GaInAlN3 (Imm2)

This crystal was derived from ScInAlN3 (Imm2; itself made from ScN by substitution) by replacing Sc by Ga.

PBEsol: plane-wave DFT (VASP), gave the structure
MACE-MPA-0: machine-learned potential, relaxed for itself

Computing times, on virtual CPUs of a shared server
Method | k-points | One run
PBEsol (VASP) | 9×9×9 | 1.8 min on 1 CPU
MACE-MPA-0 | n/a | under 1 s on 1 CPU
One run is the wall time to compute the 6-atom cell from scratch, at fixed geometry with those k-points, plus any analysis of its bands, orbitals and charges, which differs between methods.

A machine-learned potential finds that this structure, once disturbed, distorts and gains at least 360 meV per atom.

data_GaInAlN3
_symmetry_space_group_name_H-M 'Imm2'
_symmetry_Int_Tables_number 44
_cell_length_a 3.038
_cell_length_b 4.367
_cell_length_c 9.217
_cell_angle_alpha 90
_cell_angle_beta 90
_cell_angle_gamma 90
loop_
_atom_site_label
_atom_site_fract_x
_atom_site_fract_y
_atom_site_fract_z
N1 0 0.5 0.0186
N2 0.5 0 0.1519
N3 0 0.5 0.3246
Al1 0 0 0.6643
Ga1 0 0 0.005
In1 0 0 0.3358

Al has 6 N at 2.03 to 2.19 Å; In has 6 N at 2.19 to 2.28 Å; Ga has 6 N at 2.03 to 2.25 Å.

At 0 K, MACE-MPA-0 finds it unstable, with imaginary vibration at the zone centre (down to 169i cm⁻¹).

Method | Band gap (eV) | Formation energy (eV/atom) | Volume per atom (Å³) | Harmonic-mean hole mass (m_e)
PBEsol | 1.25 | −0.364 | 10.19 | 0.56
MACE-MPA-0 | n/a | −0.241 | 10.46 | n/a

In PBEsol the valence edge is mainly N p; the conduction edge is mainly Ga s and In s.